Relaxed structures: Pd2GaAl2

In Pd2GaAl2, every Pd atom was replaced by Cu, Zn or Ag. Each began in the structure of Pd2GaAl2, and the atoms and the lattice relaxed within its symmetry.

Pd2GaAl2 (P-3m1), relaxed in r2SCAN (our DFT code):
{"group": "P-3m1", "cell": {"a": 4.214, "c": 5.194}, "sites": [["Al", "2d", "1/3", "2/3", 0.6456], ["Ga", "1a", 0, 0, 0], ["Pd", "2d", "1/3", "2/3", 0.1609]]}

Pd2GaAl2 (P-3m1), relaxed in PBEsol (our DFT code):
{"group": "P-3m1", "cell": {"a": 4.201, "c": 5.178}, "sites": [["Al", "2d", "1/3", "2/3", 0.6454], ["Ga", "1a", 0, 0, 0], ["Pd", "2d", "1/3", "2/3", 0.1593]]}

Pd2GaAl2 (P-3m1), relaxed in LDA (VASP):
{"group": "P-3m1", "cell": {"a": 4.169, "c": 5.145}, "sites": [["Al", "2d", "1/3", "2/3", 0.6456], ["Ga", "1a", 0, 0, 0], ["Pd", "2d", "1/3", "2/3", 0.1597]]}

Pd2GaAl2 (P-3m1), relaxed in r2SCAN+D3(BJ) (our DFT code):
{"group": "P-3m1", "cell": {"a": 4.191, "c": 5.17}, "sites": [["Al", "2d", "1/3", "2/3", 0.6454], ["Ga", "1a", 0, 0, 0], ["Pd", "2d", "1/3", "2/3", 0.1611]]}

Pd2GaAl2 (P-3m1), relaxed in TM (VASP):
{"group": "P-3m1", "cell": {"a": 4.202, "c": 5.18}, "sites": [["Al", "2d", "1/3", "2/3", 0.6441], ["Ga", "1a", 0, 0, 0], ["Pd", "2d", "1/3", "2/3", 0.1576]]}

Pd2GaAl2 (P-3m1), relaxed in HSE06 (our DFT code):
{"group": "P-3m1", "cell": {"a": 4.218, "c": 5.194}, "sites": [["Al", "2d", "1/3", "2/3", 0.6449], ["Ga", "1a", 0, 0, 0], ["Pd", "2d", "1/3", "2/3", 0.1594]]}

Pd2GaAl2 (P-3m1), relaxed in optB88-vdW (CP2K):
{"group": "P-3m1", "cell": {"a": 4.258, "c": 5.261}, "sites": [["Al", "2d", "1/3", "2/3", 0.645], ["Ga", "1a", 0, 0, 0], ["Pd", "2d", "1/3", "2/3", 0.1657]]}

Cu2GaAl2 (P-3m1), relaxed in PBEsol (our DFT code):
{"group": "P-3m1", "cell": {"a": 4.088, "c": 5.023}, "sites": [["Al", "2d", "1/3", "2/3", 0.6482], ["Cu", "2d", "1/3", "2/3", 0.1602], ["Ga", "1a", 0, 0, 0]]}

Cu2GaAl2 (P-3m1), relaxed in LDA (VASP):
{"group": "P-3m1", "cell": {"a": 4.047, "c": 4.984}, "sites": [["Al", "2d", "1/3", "2/3", 0.6491], ["Cu", "2d", "1/3", "2/3", 0.1612], ["Ga", "1a", 0, 0, 0]]}

Cu2GaAl2 (P-3m1), relaxed in r2SCAN+D3(BJ) (our DFT code):
{"group": "P-3m1", "cell": {"a": 4.066, "c": 4.998}, "sites": [["Al", "2d", "1/3", "2/3", 0.6492], ["Cu", "2d", "1/3", "2/3", 0.1624], ["Ga", "1a", 0, 0, 0]]}

Cu2GaAl2 (P-3m1), relaxed in TM (VASP):
{"group": "P-3m1", "cell": {"a": 4.072, "c": 5.009}, "sites": [["Al", "2d", "1/3", "2/3", 0.6475], ["Cu", "2d", "1/3", "2/3", 0.1591], ["Ga", "1a", 0, 0, 0]]}

Cu2GaAl2 (P-3m1), relaxed in HSE06 (our DFT code):
{"group": "P-3m1", "cell": {"a": 4.124, "c": 5.069}, "sites": [["Al", "2d", "1/3", "2/3", 0.6475], ["Cu", "2d", "1/3", "2/3", 0.1609], ["Ga", "1a", 0, 0, 0]]}

Cu2GaAl2 (P-3m1), relaxed in optB88-vdW (CP2K):
{"group": "P-3m1", "cell": {"a": 4.175, "c": 5.139}, "sites": [["Al", "2d", "1/3", "2/3", 0.6475], ["Cu", "2d", "1/3", "2/3", 0.1677], ["Ga", "1a", 0, 0, 0]]}

Zn2GaAl2 (P-3m1), unstable to distortion according to a learned potential, relaxed in PBEsol (our DFT code):
{"group": "P-3m1", "cell": {"a": 4.174, "c": 5.734}, "sites": [["Al", "2d", "1/3", "2/3", 0.6393], ["Ga", "1a", 0, 0, 0], ["Zn", "2d", "1/3", "2/3", 0.1863]]}

Zn2GaAl2 (P-3m1), unstable to distortion according to a learned potential, relaxed in LDA (VASP):
{"group": "P-3m1", "cell": {"a": 4.127, "c": 5.7}, "sites": [["Al", "2d", "1/3", "2/3", 0.6401], ["Ga", "1a", 0, 0, 0], ["Zn", "2d", "1/3", "2/3", 0.1885]]}

Zn2GaAl2 (P-3m1), unstable to distortion according to a learned potential, relaxed in r2SCAN+D3(BJ) (our DFT code):
{"group": "P-3m1", "cell": {"a": 4.15, "c": 5.72}, "sites": [["Al", "2d", "1/3", "2/3", 0.6386], ["Ga", "1a", 0, 0, 0], ["Zn", "2d", "1/3", "2/3", 0.1882]]}

Zn2GaAl2 (P-3m1), unstable to distortion according to a learned potential, relaxed in HSE06 (our DFT code):
{"group": "P-3m1", "cell": {"a": 4.189, "c": 5.969}, "sites": [["Al", "2d", "1/3", "2/3", 0.6293], ["Ga", "1a", 0, 0, 0], ["Zn", "2d", "1/3", "2/3", 0.1852]]}

Zn2GaAl2 (P-3m1), unstable to distortion according to a learned potential, relaxed in optB88-vdW (CP2K):
{"group": "P-3m1", "cell": {"a": 4.201, "c": 6.178}, "sites": [["Al", "2d", "1/3", "2/3", 0.6277], ["Ga", "1a", 0, 0, 0], ["Zn", "2d", "1/3", "2/3", 0.1996]]}

Ag2GaAl2 (P-3m1), unstable to distortion according to a learned potential, relaxed in PBEsol (our DFT code):
{"group": "P-3m1", "cell": {"a": 4.359, "c": 5.402}, "sites": [["Ag", "2d", "1/3", "2/3", 0.1709], ["Al", "2d", "1/3", "2/3", 0.6456], ["Ga", "1a", 0, 0, 0]]}

Ag2GaAl2 (P-3m1), unstable to distortion according to a learned potential, relaxed in LDA (VASP):
{"group": "P-3m1", "cell": {"a": 4.31, "c": 5.365}, "sites": [["Ag", "2d", "1/3", "2/3", 0.1727], ["Al", "2d", "1/3", "2/3", 0.6471], ["Ga", "1a", 0, 0, 0]]}

Ag2GaAl2 (P-3m1), unstable to distortion according to a learned potential, relaxed in r2SCAN+D3(BJ) (our DFT code):
{"group": "P-3m1", "cell": {"a": 4.344, "c": 5.385}, "sites": [["Ag", "2d", "1/3", "2/3", 0.1733], ["Al", "2d", "1/3", "2/3", 0.6463], ["Ga", "1a", 0, 0, 0]]}

Ag2GaAl2 (P-3m1), unstable to distortion according to a learned potential, relaxed in HSE06 (our DFT code):
{"group": "P-3m1", "cell": {"a": 4.408, "c": 5.42}, "sites": [["Ag", "2d", "1/3", "2/3", 0.169], ["Al", "2d", "1/3", "2/3", 0.6436], ["Ga", "1a", 0, 0, 0]]}

Ag2GaAl2 (P-3m1), unstable to distortion according to a learned potential, relaxed in optB88-vdW (CP2K):
{"group": "P-3m1", "cell": {"a": 4.439, "c": 5.689}, "sites": [["Ag", "2d", "1/3", "2/3", 0.1831], ["Al", "2d", "1/3", "2/3", 0.644], ["Ga", "1a", 0, 0, 0]]}

Ag2GaAl2 (P-3m1), held on the lattice of Pd2GaAl2, relaxed in r2SCAN (our DFT code):
{"group": "P-3m1", "cell": {"a": 4.214, "c": 5.194}, "sites": [["Ag", "2d", "1/3", "2/3", 0.1731], ["Al", "2d", "1/3", "2/3", 0.6481], ["Ga", "1a", 0, 0, 0]]}

Ag2GaAl2 (P-3m1), held on the lattice of Pd2GaAl2, relaxed in PBEsol (our DFT code):
{"group": "P-3m1", "cell": {"a": 4.201, "c": 5.178}, "sites": [["Ag", "2d", "1/3", "2/3", 0.171], ["Al", "2d", "1/3", "2/3", 0.6472], ["Ga", "1a", 0, 0, 0]]}

Ag2GaAl2 (P-3m1), held on the lattice of Pd2GaAl2, relaxed in LDA (VASP):
{"group": "P-3m1", "cell": {"a": 4.169, "c": 5.145}, "sites": [["Ag", "2d", "1/3", "2/3", 0.1721], ["Al", "2d", "1/3", "2/3", 0.6481], ["Ga", "1a", 0, 0, 0]]}

Ag2GaAl2 (P-3m1), held on the lattice of Pd2GaAl2, relaxed in r2SCAN+D3(BJ) (our DFT code):
{"group": "P-3m1", "cell": {"a": 4.191, "c": 5.17}, "sites": [["Ag", "2d", "1/3", "2/3", 0.1732], ["Al", "2d", "1/3", "2/3", 0.6481], ["Ga", "1a", 0, 0, 0]]}

Ag2GaAl2 (P-3m1), held on the lattice of Pd2GaAl2, relaxed in HSE06 (our DFT code):
{"group": "P-3m1", "cell": {"a": 4.218, "c": 5.194}, "sites": [["Ag", "2d", "1/3", "2/3", 0.1709], ["Al", "2d", "1/3", "2/3", 0.646], ["Ga", "1a", 0, 0, 0]]}

Ag2GaAl2 (P-3m1), held on the lattice of Pd2GaAl2, relaxed in optB88-vdW (CP2K):
{"group": "P-3m1", "cell": {"a": 4.257, "c": 5.262}, "sites": [["Ag", "2d", "1/3", "2/3", 0.1747], ["Al", "2d", "1/3", "2/3", 0.6456], ["Ga", "1a", 0, 0, 0]]}
